Relaxed structures: ZrSiO

One point defect at a time was put into ZrSiO: Si vacancy; O vacancy; Zr vacancy. The perfect cell has 24 atoms. Its lattice was held, and the atoms relaxed.

ZrSiO (P4/nmm), relaxed in r2SCAN (VASP):
{"group": "P4/nmm", "origin": 2, "cell": {"a": 3.297, "c": 7.305}, "sites": [["O", "2c", 0.25, 0.25, 0.61], ["Si", "2a", 0.25, 0.75, 0], ["Zr", "2c", 0.25, 0.25, 0.3092]]}

A neutral Si vacancy in ZrSiO (P4/nmm), 24-atom cell, relaxed in r2SCAN (VASP):
{"group": "I-4m2", "cell": {"a": 6.594, "c": 14.609}, "sites": [["O", "8i", 0, 0.2414, 0.695], ["O", "8i", 0, 0.2547, 0.1931], ["Si", "2a", 0, 0, 0], ["Si", "4f", 0, 0.5, 0.0004], ["Si", "8g", 0.2326, 0.2326, 0.5], ["Zr", "8i", 0, 0.2503, 0.8471], ["Zr", "8i", 0, 0.2569, 0.3437]]}

A neutral Si vacancy in ZrSiO (P4/nmm), 24-atom cell, relaxed in PBEsol (GPAW):
{"group": "I-4m2", "cell": {"a": 6.554, "c": 14.508}, "sites": [["O", "8i", 0, 0.2457, 0.1951], ["O", "8i", 0, 0.2488, 0.6921], ["Si", "2b", 0, 0, 0.5], ["Si", "4f", 0, 0.5, 0.5013], ["Si", "8g", 0.2266, 0.2266, 0], ["Zr", "8i", 0, 0.2506, 0.346], ["Zr", "8i", 0, 0.2553, 0.8417]]}

A neutral O vacancy in ZrSiO (P4/nmm), 24-atom cell, relaxed in r2SCAN (VASP):
{"group": "I4mm", "cell": {"a": 6.594, "c": 14.609}, "sites": [["O", "2a", 0, 0, 0.7999], ["O", "4b", 0, 0.5, 0.3052], ["O", "8c", 0.2444, 0.2444, 0.1953], ["Si", "8d", 0, 0.2499, 0.4978], ["Si", "8d", 0, 0.2504, 0.0017], ["Zr", "2a", 0, 0, 0.1578], ["Zr", "2a", 0, 0, 0.6519], ["Zr", "4b", 0, 0.5, 0.1562], ["Zr", "8c", 0.2452, 0.2452, 0.8457]]}

A neutral O vacancy in ZrSiO (P4/nmm), 24-atom cell, relaxed in PBEsol (GPAW):
{"group": "I4mm", "cell": {"a": 6.554, "c": 14.508}, "sites": [["O", "2a", 0, 0, 0.8009], ["O", "4b", 0, 0.5, 0.3061], ["O", "8c", 0.2459, 0.2459, 0.1946], ["Si", "8d", 0, 0.25, 0.4975], ["Si", "8d", 0, 0.2503, 0.002], ["Zr", "2a", 0, 0, 0.1591], ["Zr", "2a", 0, 0, 0.6527], ["Zr", "4b", 0, 0.5, 0.157], ["Zr", "8c", 0.2446, 0.2446, 0.8448]]}

A neutral Zr vacancy in ZrSiO (P4/nmm), 24-atom cell, relaxed in r2SCAN (VASP):
{"group": "I4mm", "cell": {"a": 6.594, "c": 14.609}, "sites": [["O", "2a", 0, 0, 0.4379], ["O", "2a", 0, 0, 0.9389], ["O", "4b", 0, 0.5, 0.446], ["O", "8c", 0.2275, 0.2275, 0.054], ["Si", "8d", 0, 0.2473, 0.7498], ["Si", "8d", 0, 0.2508, 0.2508], ["Zr", "2a", 0, 0, 0.0902], ["Zr", "4b", 0, 0.5, 0.0942], ["Zr", "8c", 0.2472, 0.2472, 0.4098]]}

A neutral Zr vacancy in ZrSiO (P4/nmm), 24-atom cell, relaxed in PBEsol (GPAW):
{"group": "I4mm", "cell": {"a": 6.554, "c": 14.508}, "sites": [["O", "2a", 0, 0, 0.4375], ["O", "2a", 0, 0, 0.9388], ["O", "4b", 0, 0.5, 0.4452], ["O", "8c", 0.2288, 0.2288, 0.0545], ["Si", "8d", 0, 0.2478, 0.7495], ["Si", "8d", 0, 0.251, 0.2508], ["Zr", "2a", 0, 0, 0.0901], ["Zr", "4b", 0, 0.5, 0.0932], ["Zr", "8c", 0.247, 0.247, 0.4107]]}
